Relaxed structures: In3GaP4

Films of In3GaP4 with (11-20) faces were cut to different thicknesses. Each has the bulk's composition, and bare surfaces. Indices refer to the conventional cell of the ordered crystal (R3m). On the cubic axes of the simpler crystal in which Ga and In aren't told apart, (11-20) is of the type {110}. The in-plane lattice was held at the bulk's, and all atoms relaxed.

The (11-20) surface of In3GaP4 (R3m), 4.1 Å film, relaxed in PBEsol (Quantum ESPRESSO):
16
Lattice="13.5676 0 0 -1.2277 6.9616 0 0 0 15.0399" pbc="T T F"
P 0.754 1.497 6.199
P 10.565 3.306 6.202
P 3.31 6.648 6.23
P 6.728 4.997 6.473
In 3.079 1.502 7.171
In 12.883 3.31 7.193
Ga 5.404 6.769 7.222
In 9.107 5.039 7.291
In 9.721 1.558 7.749
Ga 6.018 3.288 7.818
In 12.269 6.79 7.847
In 2.465 4.983 7.869
P 7.342 1.516 8.567
P 3.924 3.167 8.81
P 0.14 4.978 8.841
P 9.952 6.787 8.838

The (11-20) surface of In3GaP4 (R3m), 6.1 Å film, relaxed in PBEsol (Quantum ESPRESSO):
24
Lattice="13.5676 0 0 -1.2277 6.9616 0 0 0 17.0798" pbc="T T F"
P 0.657 1.27 6.209
P 10.43 3.015 6.224
P 3.263 6.504 6.241
P 6.609 4.809 6.442
In 3.087 1.554 6.789
In 12.867 3.301 6.795
In 9.086 5.04 6.837
Ga 5.441 6.768 6.985
In 0.141 0.252 8.54
P 7.341 1.489 8.54
In 9.886 1.96 8.54
P 3.901 3.206 8.54
Ga 6.231 3.685 8.54
P 0.143 4.967 8.54
In 2.673 5.437 8.54
P 9.956 6.722 8.54
Ga 5.441 6.768 10.094
In 9.086 5.04 10.243
In 3.087 1.554 10.291
In 12.867 3.301 10.285
P 6.609 4.809 10.638
P 3.263 6.504 10.839
P 0.657 1.27 10.871
P 10.43 3.015 10.856

The (11-20) surface of In3GaP4 (R3m), 8.2 Å film, relaxed in PBEsol (Quantum ESPRESSO):
32
Lattice="13.5676 0 0 -1.2277 6.9616 0 0 0 19.1197" pbc="T T F"
P 0.671 1.279 6.171
P 10.417 3.021 6.164
P 3.286 6.523 6.202
P 6.601 4.806 6.521
In 3.076 1.503 6.903
In 12.825 3.236 6.88
In 9.069 4.973 6.987
Ga 5.409 6.74 7.112
In 0.092 0.149 8.385
In 9.845 1.864 8.37
In 2.609 5.331 8.358
Ga 6.193 3.598 8.518
P 7.324 1.438 8.613
P 3.871 3.149 8.621
P 0.105 4.9 8.563
P 9.927 6.665 8.621
P 10.54 3.184 10.499
P 6.71 4.919 10.506
P 3.257 6.63 10.498
Ga 6.807 0.117 10.602
P 0.719 1.419 10.557
In -0.521 3.63 10.735
In 3.223 1.85 10.762
In 9.231 5.344 10.75
Ga 6.023 3.259 12.007
In 9.683 1.492 12.133
In 2.462 4.984 12.217
In 12.211 6.716 12.24
P 7.215 1.325 12.599
P 3.9 3.042 12.918
P 0.057 4.76 12.949
P 9.803 6.502 12.956

The (11-20) surface of In3GaP4 (R3m), 10.2 Å film, relaxed in PBEsol (Quantum ESPRESSO):
40
Lattice="13.5676 0 0 -1.2277 6.9616 0 0 0 21.1596" pbc="T T F"
P 0.654 1.234 6.165
P 10.388 2.956 6.191
P 3.284 6.486 6.231
P 6.572 4.775 6.555
In 3.065 1.478 6.848
In 12.811 3.199 6.832
In 9.046 4.933 6.929
Ga 5.401 6.722 7.139
In 0.086 0.138 8.412
In 9.836 1.858 8.447
In 2.62 5.334 8.427
P 3.878 3.146 8.533
P 0.108 4.894 8.483
P 9.921 6.655 8.516
P 7.315 1.428 8.645
Ga 6.195 3.596 8.585
Ga 6.803 0.078 10.58
P 0.683 1.373 10.58
In 3.185 1.824 10.58
P 10.498 3.129 10.58
In -0.554 3.598 10.58
P 6.691 4.862 10.58
In 9.225 5.333 10.58
P 3.243 6.59 10.58
P 7.315 1.428 12.514
P 3.878 3.146 12.626
Ga 6.195 3.596 12.574
P 9.921 6.655 12.644
In 0.086 0.138 12.748
In 9.836 1.858 12.712
P 0.108 4.894 12.676
In 2.62 5.334 12.733
Ga 5.401 6.722 14.021
In 9.046 4.933 14.231
In 3.065 1.478 14.312
In 12.811 3.199 14.327
P 6.572 4.775 14.604
P 3.284 6.486 14.929
P 0.654 1.234 14.994
P 10.388 2.956 14.969
